Relaxed structures: Ti3MoSi3Ge

A uniaxial stress strained Ti3MoSi3Ge along [100]. Positive strain is tensile. Indices refer to the conventional cell of the ordered crystal (Pm). The atoms and the rest of the lattice relaxed, so that the only stress is the imposed one.

Ti3MoSi3Ge (Pm), relaxed in r2SCAN (VASP):
{"group": "Pm", "cell": {"a": 4.461, "b": 3.536, "c": 7.498, "beta": 90.05}, "sites": [["Ge", "1a", 0.4488, 0, 0.2485], ["Mo", "1a", 0.9499, 0, 0.0006], ["Si", "1a", 0.4494, 0, 0.7505], ["Si", "1b", 0.9491, 0.5, 0.2512], ["Si", "1b", 0.9495, 0.5, 0.7483], ["Ti", "1a", 0.9486, 0, 0.5007], ["Ti", "1b", 0.4487, 0.5, 0.5079], ["Ti", "1b", 0.45, 0.5, 0.9923]]}

Ti3MoSi3Ge (started in Pm), relaxed in PBEsol (VASP) (doubtful: it relaxed to a cell whose proportions differ from the given one's by over 8%):
{"group": "Pmm2", "cell": {"a": 3.503, "b": 4.404, "c": 7.508}, "sites": [["Ge", "1a", 0, 0, 0.2487], ["Mo", "1b", 0, 0.5, 0.0008], ["Si", "1a", 0, 0, 0.7502], ["Si", "1d", 0.5, 0.5, 0.2514], ["Si", "1d", 0.5, 0.5, 0.7483], ["Ti", "1b", 0, 0.5, 0.5004], ["Ti", "1c", 0.5, 0, 0.5076], ["Ti", "1c", 0.5, 0, 0.9926]]}

Ti3MoSi3Ge (Pm), -1% uniaxial strain along [100], relaxed in r2SCAN (VASP):
{"group": "Pm", "cell": {"a": 4.416, "b": 3.541, "c": 7.52, "beta": 90.0}, "sites": [["Ge", "1a", 0.4484, 0, 0.2486], ["Mo", "1a", 0.9495, 0, 0.0006], ["Si", "1a", 0.4497, 0, 0.7505], ["Si", "1b", 0.948, 0.5, 0.2512], ["Si", "1b", 0.9499, 0.5, 0.7483], ["Ti", "1a", 0.9495, 0, 0.5006], ["Ti", "1b", 0.4495, 0.5, 0.5079], ["Ti", "1b", 0.4495, 0.5, 0.9923]]}

Ti3MoSi3Ge (Pm), -1% uniaxial strain along [100], relaxed in PBEsol (VASP) (doubtful: it relaxed to a cell whose proportions differ from the given one's by over 8%):
{"group": "Pm", "cell": {"a": 4.36, "b": 3.508, "c": 7.53, "beta": 90.01}, "sites": [["Ge", "1a", 0.4492, 0, 0.7513], ["Mo", "1a", 0.9487, 0, 0.9993], ["Si", "1a", 0.4499, 0, 0.2497], ["Si", "1b", 0.9487, 0.5, 0.7487], ["Si", "1b", 0.9493, 0.5, 0.2517], ["Ti", "1a", 0.9499, 0, 0.4996], ["Ti", "1b", 0.4486, 0.5, 0.0074], ["Ti", "1b", 0.4498, 0.5, 0.4924]]}

Ti3MoSi3Ge (Pm), -2% uniaxial strain along [100], relaxed in r2SCAN (VASP):
{"group": "Pm", "cell": {"a": 4.372, "b": 3.546, "c": 7.544, "beta": 90.02}, "sites": [["Ge", "1a", 0.4487, 0, 0.2486], ["Mo", "1a", 0.9493, 0, 0.0007], ["Si", "1a", 0.4497, 0, 0.7506], ["Si", "1b", 0.9486, 0.5, 0.251], ["Si", "1b", 0.9497, 0.5, 0.7484], ["Ti", "1a", 0.9493, 0, 0.5005], ["Ti", "1b", 0.4493, 0.5, 0.508], ["Ti", "1b", 0.4494, 0.5, 0.9922]]}

Ti3MoSi3Ge (Pm), -2% uniaxial strain along [100], relaxed in PBEsol (VASP) (doubtful: it relaxed to a cell whose proportions differ from the given one's by over 8%):
{"group": "Pm", "cell": {"a": 4.316, "b": 3.515, "c": 7.551, "beta": 90.01}, "sites": [["Ge", "1a", 0.4492, 0, 0.7512], ["Mo", "1a", 0.9481, 0, 0.9993], ["Si", "1a", 0.4506, 0, 0.2496], ["Si", "1b", 0.9486, 0.5, 0.7488], ["Si", "1b", 0.9492, 0.5, 0.2517], ["Ti", "1a", 0.9503, 0, 0.4996], ["Ti", "1b", 0.448, 0.5, 0.0074], ["Ti", "1b", 0.4501, 0.5, 0.4924]]}

Ti3MoSi3Ge (Pm), -3% uniaxial strain along [100], relaxed in r2SCAN (VASP):
{"group": "Pm", "cell": {"a": 4.327, "b": 3.552, "c": 7.57, "beta": 90.02}, "sites": [["Ge", "1a", 0.4493, 0, 0.7514], ["Mo", "1a", 0.9492, 0, 0.9993], ["Si", "1a", 0.4492, 0, 0.2494], ["Si", "1b", 0.9493, 0.5, 0.2515], ["Si", "1b", 0.9493, 0.5, 0.7491], ["Ti", "1a", 0.9493, 0, 0.4995], ["Ti", "1b", 0.4492, 0.5, 0.0079], ["Ti", "1b", 0.4493, 0.5, 0.4919]]}

Ti3MoSi3Ge (Pm), -3% uniaxial strain along [100], relaxed in PBEsol (VASP) (doubtful: it relaxed to a cell whose proportions differ from the given one's by over 8%):
{"group": "Pm", "cell": {"a": 4.272, "b": 3.522, "c": 7.578, "beta": 90.01}, "sites": [["Ge", "1a", 0.4493, 0, 0.7512], ["Mo", "1a", 0.9492, 0, 0.9994], ["Si", "1a", 0.4492, 0, 0.2495], ["Si", "1b", 0.9492, 0.5, 0.2517], ["Si", "1b", 0.9493, 0.5, 0.749], ["Ti", "1a", 0.9493, 0, 0.4996], ["Ti", "1b", 0.4492, 0.5, 0.0074], ["Ti", "1b", 0.4493, 0.5, 0.4923]]}

Ti3MoSi3Ge (Pm), -3% uniaxial strain along [100], other dimensions held, relaxed in r2SCAN (VASP):
{"group": "Pmm2", "cell": {"a": 3.536, "b": 4.327, "c": 7.498}, "sites": [["Ge", "1a", 0, 0, 0.2488], ["Mo", "1b", 0, 0.5, 0.0006], ["Si", "1a", 0, 0, 0.7505], ["Si", "1d", 0.5, 0.5, 0.2513], ["Si", "1d", 0.5, 0.5, 0.7481], ["Ti", "1b", 0, 0.5, 0.5005], ["Ti", "1c", 0.5, 0, 0.5079], ["Ti", "1c", 0.5, 0, 0.9924]]}

Ti3MoSi3Ge (Pm), -3% uniaxial strain along [100], other dimensions held, relaxed in PBEsol (VASP) (doubtful: it relaxed to a cell whose proportions differ from the given one's by over 8%):
{"group": "Pm", "cell": {"a": 4.272, "b": 3.503, "c": 7.508, "beta": 90.01}, "sites": [["Ge", "1a", 0.4492, 0, 0.249], ["Mo", "1a", 0.9492, 0, 0.0006], ["Si", "1a", 0.4493, 0, 0.7503], ["Si", "1b", 0.9492, 0.5, 0.748], ["Si", "1b", 0.9493, 0.5, 0.2515], ["Ti", "1a", 0.9493, 0, 0.5004], ["Ti", "1b", 0.4492, 0.5, 0.9928], ["Ti", "1b", 0.4493, 0.5, 0.5075]]}
